Computed properties of Fe2CoPt3NiRh (Pm)

Fe2CoPt3NiRh was derived from Fe2CoPt3Ni2 (Pmm2; itself made from Ni3Fe by substitution) by making a 2 + 2 superlattice of Ni and Rh (100) planes ({100} on the underlying tetragonal axes).

Method
PBE: plane-wave DFT (VASP), gave the structure
SevenNet-0: machine-learned potential, relaxed for itself

Computing times, on virtual CPUs of a shared server
Method | k-points | One run
PBE (VASP) | 8×4×4 | 5.2 min on 16 CPUs
SevenNet-0 | n/a | under 1 s on 1 CPU
One run is the wall time to compute the 16-atom cell from scratch, at fixed geometry with those k-points, plus any analysis of its bands, orbitals and charges, which differs between methods.

Bulk Fe2CoPt3NiRh (2 + 2 superlattice) was computed with parallel spins. At its relaxed geometry under PBE, one antiparallel start ends about 80 meV per magnetic atom higher, and no other order was tried.

Structure
The crystal is monoclinic, Pm (No. 6), with a = 7.545 Å, b = 3.777 Å, c = 7.595 Å, β = 90.2°. Its sites are Fe 1a (0.001, 0, 0.996), 1a (0.499, 0, 0.996), 1a (0.003, 0, 0.504), 1a (0.498, 0, 0.504); Co 1a (0.749, 0, 0.747), 1a (0.250, 0, 0.744); Rh 1b (0.002, 1/2, 0.255), 1b (0.747, 1/2, 0.503); Ni 1b (0.499, 1/2, 0.254), 1b (0.251, 1/2, 0.502); Pt 1a (0.742, 0, 0.253), 1a (0.259, 0, 0.263), 1b (0.748, 1/2, 0.994), 1b (0.253, 1/2, 0.000), 1b (0.005, 1/2, 0.743), 1b (0.494, 1/2, 0.743).

Stability
At 0 K, SevenNet-0 finds no imaginary vibration in a supercell of 32 atoms.

Properties
Property | PBE | SevenNet-0
Formation energy (eV/atom) | −0.155 | −0.102
Spin moment per atom (μB) | 1.24 | n/a
Volume per atom (Å³) | 13.53 | 13.38
Bulk modulus (GPa) | n/a | 190

It has no band gap in PBE.